Relaxed structures: SnGe6Si

In SnGe6Si, every Sn atom was replaced by C or Pb. Each began in the structure of SnGe6Si, and the atoms and the lattice relaxed within its symmetry.

SnGe6Si (P3m1), relaxed in r2SCAN (our DFT code):
{"group": "P3m1", "cell": {"a": 4.062, "c": 13.375}, "sites": [["Ge", "1a", 0, 0, 0.083], ["Ge", "1a", 0, 0, 0.4111], ["Ge", "1a", 0, 0, 0.5951], ["Ge", "1a", 0, 0, 0.9007], ["Ge", "1c", "2/3", "1/3", 0.6552], ["Ge", "1c", "2/3", "1/3", 0.8407], ["Si", "1b", "1/3", "2/3", 0.3548], ["Sn", "1b", "1/3", "2/3", 0.1595]]}

SnGe6Si (P3m1), relaxed in LDA (VASP):
{"group": "P3m1", "cell": {"a": 4.042, "c": 13.321}, "sites": [["Ge", "1a", 0, 0, 0.0829], ["Ge", "1a", 0, 0, 0.411], ["Ge", "1a", 0, 0, 0.595], ["Ge", "1a", 0, 0, 0.9005], ["Ge", "1c", "2/3", "1/3", 0.655], ["Ge", "1c", "2/3", "1/3", 0.8405], ["Si", "1b", "1/3", "2/3", 0.3551], ["Sn", "1b", "1/3", "2/3", 0.16]]}

SnGe6Si (P3m1), relaxed in MS2 (VASP):
{"group": "P3m1", "cell": {"a": 4.064, "c": 13.389}, "sites": [["Ge", "1a", 0, 0, 0.0832], ["Ge", "1a", 0, 0, 0.4109], ["Ge", "1a", 0, 0, 0.5951], ["Ge", "1a", 0, 0, 0.9006], ["Ge", "1c", "2/3", "1/3", 0.6552], ["Ge", "1c", "2/3", "1/3", 0.8407], ["Si", "1b", "1/3", "2/3", 0.3547], ["Sn", "1b", "1/3", "2/3", 0.1595]]}

CGe6Si (P3m1), relaxed in r2SCAN (our DFT code):
{"group": "P3m1", "cell": {"a": 3.804, "c": 12.549}, "sites": [["C", "1b", "1/3", "2/3", 0.165], ["Ge", "1a", 0, 0, 0.1177], ["Ge", "1a", 0, 0, 0.3888], ["Ge", "1a", 0, 0, 0.5822], ["Ge", "1a", 0, 0, 0.9227], ["Ge", "1c", "2/3", "1/3", 0.6555], ["Ge", "1c", "2/3", "1/3", 0.8505], ["Si", "1b", "1/3", "2/3", 0.3177]]}

CGe6Si (P3m1), relaxed in PBEsol (our DFT code):
{"group": "P3m1", "cell": {"a": 3.795, "c": 12.555}, "sites": [["C", "1b", "1/3", "2/3", 0.1643], ["Ge", "1a", 0, 0, 0.1189], ["Ge", "1a", 0, 0, 0.3883], ["Ge", "1a", 0, 0, 0.5814], ["Ge", "1a", 0, 0, 0.9239], ["Ge", "1c", "2/3", "1/3", 0.6559], ["Ge", "1c", "2/3", "1/3", 0.8506], ["Si", "1b", "1/3", "2/3", 0.3168]]}

PbGe6Si (P3m1), relaxed in PBEsol (our DFT code):
{"group": "P3m1", "cell": {"a": 4.073, "c": 13.563}, "sites": [["Ge", "1a", 0, 0, 0.0764], ["Ge", "1a", 0, 0, 0.4143], ["Ge", "1a", 0, 0, 0.5959], ["Ge", "1a", 0, 0, 0.8969], ["Ge", "1c", "2/3", "1/3", 0.6546], ["Ge", "1c", "2/3", "1/3", 0.8379], ["Pb", "1b", "1/3", "2/3", 0.1633], ["Si", "1b", "1/3", "2/3", 0.3606]]}

PbGe6Si (P3m1), relaxed in LDA (VASP):
{"group": "P3m1", "cell": {"a": 4.059, "c": 13.529}, "sites": [["Ge", "1a", 0, 0, 0.076], ["Ge", "1a", 0, 0, 0.4146], ["Ge", "1a", 0, 0, 0.5961], ["Ge", "1a", 0, 0, 0.8967], ["Ge", "1c", "2/3", "1/3", 0.6546], ["Ge", "1c", "2/3", "1/3", 0.8378], ["Pb", "1b", "1/3", "2/3", 0.163], ["Si", "1b", "1/3", "2/3", 0.3611]]}

PbGe6Si (P3m1), relaxed in MS2 (VASP):
{"group": "P3m1", "cell": {"a": 4.078, "c": 13.602}, "sites": [["Ge", "1a", 0, 0, 0.0765], ["Ge", "1a", 0, 0, 0.4146], ["Ge", "1a", 0, 0, 0.5962], ["Ge", "1a", 0, 0, 0.8969], ["Ge", "1c", "2/3", "1/3", 0.6549], ["Ge", "1c", "2/3", "1/3", 0.838], ["Pb", "1b", "1/3", "2/3", 0.1623], ["Si", "1b", "1/3", "2/3", 0.3606]]}
